Relaxed structures: CoAuInBi

Shear strain was applied to CoAuInBi between [001] and [010]. The strain is the decrease of the right angle between them, in hundredths of a radian. Indices refer to the conventional cell of the ordered crystal (Pmn21). Only the atoms relaxed in the strained cells.

CoAuInBi (Pmn21), relaxed in r2SCAN (VASP):
{"group": "Pmn2_1", "cell": {"a": 3.425, "b": 7.111, "c": 6.733}, "sites": [["Au", "2a", 0, 0.7429, 0.8137], ["Bi", "2a", 0, 0.8992, 0.4056], ["Co", "2a", 0, 0.1997, 0.6334], ["In", "2a", 0, 0.5145, 0.1472]]}

CoAuInBi (Pmn21), +1.5% shear strain between [001] and [010], relaxed in r2SCAN (VASP):
{"group": "Pm", "cell": {"a": 6.734, "b": 3.424, "c": 7.112, "beta": 90.86}, "sites": [["Au", "1a", 0.8131, 0, 0.257], ["Au", "1b", 0.3144, 0.5, 0.7429], ["Bi", "1a", 0.4049, 0, 0.1006], ["Bi", "1b", 0.9064, 0.5, 0.899], ["Co", "1a", 0.6328, 0, 0.8011], ["Co", "1b", 0.1341, 0.5, 0.2005], ["In", "1a", 0.1482, 0, 0.4851], ["In", "1b", 0.6461, 0.5, 0.5139]]}

CoAuInBi (Pmn21), +1.5% shear strain between [001] and [010], relaxed in PBEsol (VASP):
{"group": "Pm", "cell": {"a": 6.698, "b": 3.37, "c": 7.055, "beta": 90.86}, "sites": [["Au", "1a", 0.8154, 0, 0.2513], ["Au", "1b", 0.316, 0.5, 0.749], ["Bi", "1a", 0.4079, 0, 0.1025], ["Bi", "1b", 0.9091, 0.5, 0.8971], ["Co", "1a", 0.6325, 0, 0.7978], ["Co", "1b", 0.1341, 0.5, 0.2036], ["In", "1a", 0.144, 0, 0.4903], ["In", "1b", 0.641, 0.5, 0.5084]]}

CoAuInBi (Pmn21), +3% shear strain between [001] and [010], relaxed in r2SCAN (VASP):
{"group": "Pm", "cell": {"a": 6.735, "b": 3.424, "c": 7.113, "beta": 91.72}, "sites": [["Au", "1a", 0.813, 0, 0.257], ["Au", "1b", 0.3147, 0.5, 0.7435], ["Bi", "1a", 0.4045, 0, 0.1005], ["Bi", "1b", 0.9066, 0.5, 0.8988], ["Co", "1a", 0.632, 0, 0.8013], ["Co", "1b", 0.1351, 0.5, 0.2012], ["In", "1a", 0.1497, 0, 0.4847], ["In", "1b", 0.6444, 0.5, 0.5129]]}

CoAuInBi (Pmn21), +3% shear strain between [001] and [010], relaxed in PBEsol (VASP):
{"group": "Pm", "cell": {"a": 6.698, "b": 3.37, "c": 7.055, "beta": 91.72}, "sites": [["Au", "1a", 0.8152, 0, 0.2511], ["Au", "1b", 0.3163, 0.5, 0.7496], ["Bi", "1a", 0.4072, 0, 0.1024], ["Bi", "1b", 0.9097, 0.5, 0.8969], ["Co", "1a", 0.6318, 0, 0.7983], ["Co", "1b", 0.135, 0.5, 0.2045], ["In", "1a", 0.1455, 0, 0.4899], ["In", "1b", 0.6393, 0.5, 0.5075]]}

CoAuInBi (Pmn21), +4.5% shear strain between [001] and [010], relaxed in r2SCAN (VASP):
{"group": "Pm", "cell": {"a": 6.736, "b": 3.424, "c": 7.114, "beta": 92.58}, "sites": [["Au", "1a", 0.8127, 0, 0.2566], ["Au", "1b", 0.3152, 0.5, 0.7443], ["Bi", "1a", 0.4038, 0, 0.1003], ["Bi", "1b", 0.9071, 0.5, 0.8985], ["Co", "1a", 0.6313, 0, 0.8017], ["Co", "1b", 0.1361, 0.5, 0.2022], ["In", "1a", 0.1508, 0, 0.4845], ["In", "1b", 0.643, 0.5, 0.5119]]}

CoAuInBi (Pmn21), +4.5% shear strain between [001] and [010], relaxed in PBEsol (VASP):
{"group": "Pm", "cell": {"a": 6.699, "b": 3.37, "c": 7.056, "beta": 92.58}, "sites": [["Au", "1a", 0.8151, 0, 0.2507], ["Au", "1b", 0.3166, 0.5, 0.7503], ["Bi", "1a", 0.4065, 0, 0.1023], ["Bi", "1b", 0.9102, 0.5, 0.8967], ["Co", "1a", 0.6312, 0, 0.7986], ["Co", "1b", 0.136, 0.5, 0.2054], ["In", "1a", 0.1468, 0, 0.4896], ["In", "1b", 0.6377, 0.5, 0.5064]]}
